Relaxed structures: TaWMo

Films of TaWMo with (010) faces were cut to different thicknesses. Each has the bulk's composition, and bare surfaces. Indices refer to the conventional cell of the ordered crystal (Cmmm). The in-plane lattice was held at the bulk's, and all atoms relaxed.

TaWMo (Cmmm), relaxed in PBE (VASP):
{"group": "Cmmm", "cell": {"a": 3.212, "b": 13.546, "c": 4.588}, "sites": [["Mo", "4i", 0, 0.3307, 0], ["Ta", "2a", 0, 0, 0], ["Ta", "2c", 0, 0.5, 0.5], ["W", "4j", 0, 0.169, 0.5]]}

The (010) surface of TaWMo (Cmmm), 6.8 Å film, relaxed in PBE (VASP):
6
Lattice="4.588 0 0 0 3.2124 0 0 0 17.588" pbc="T T F"
Mo 0 0 6.55
W 2.294 1.606 6.57
Ta 2.294 0 8.794
Ta 0 1.606 8.794
Mo 0 0 11.038
W 2.294 1.606 11.018

The (010) surface of TaWMo (Cmmm), 13.5 Å film, relaxed in PBE (VASP):
12
Lattice="4.588 0 0 0 3.2124 0 0 0 24.3614" pbc="T T F"
Mo 0 0 6.568
W 2.294 1.606 6.585
Ta 2.294 0 8.787
Ta 0 1.606 8.782
Mo 0 0 11.09
W 2.294 1.606 11.089
W 2.294 0 13.273
Mo 0 1.606 13.271
Ta 0 0 15.58
Ta 2.294 1.606 15.574
W 2.294 0 17.777
Mo 0 1.606 17.793

The (010) surface of TaWMo (Cmmm), 20.3 Å film, relaxed in PBE (VASP):
18
Lattice="4.588 0 0 0 3.2124 0 0 0 31.1347" pbc="T T F"
Mo 0 0 6.561
W 2.294 1.606 6.578
Ta 2.294 0 8.782
Ta 0 1.606 8.777
Mo 0 0 11.083
W 2.294 1.606 11.081
W 2.294 0 13.271
Mo 0 1.606 13.267
Ta 0 0 15.567
Ta 2.294 1.606 15.567
W 2.294 0 17.864
Mo 0 1.606 17.868
Mo 0 0 20.052
W 2.294 1.606 20.054
Ta 2.294 0 22.352
Ta 0 1.606 22.358
Mo 0 0 24.573
W 2.294 1.606 24.557
